Relaxed structures: NiSi2

In NiSi2, every Si atom was replaced by Ti, Cu or Pt. Each began in the structure of NiSi2, and the atoms and the lattice relaxed within its symmetry.

NiTi2 (Fm-3m), relaxed in PBE (VASP):
{"group": "Fm-3m", "cell": {"a": 5.846}, "sites": [["Ni", "4a", 0, 0, 0], ["Ti", "8c", 0.25, 0.25, 0.25]]}

NiPt2 (Fm-3m), spin-polarized, relaxed in PBE (VASP):
{"group": "Fm-3m", "cell": {"a": 5.763}, "sites": [["Ni", "4a", 0, 0, 0], ["Pt", "8c", 0.25, 0.25, 0.25]]}
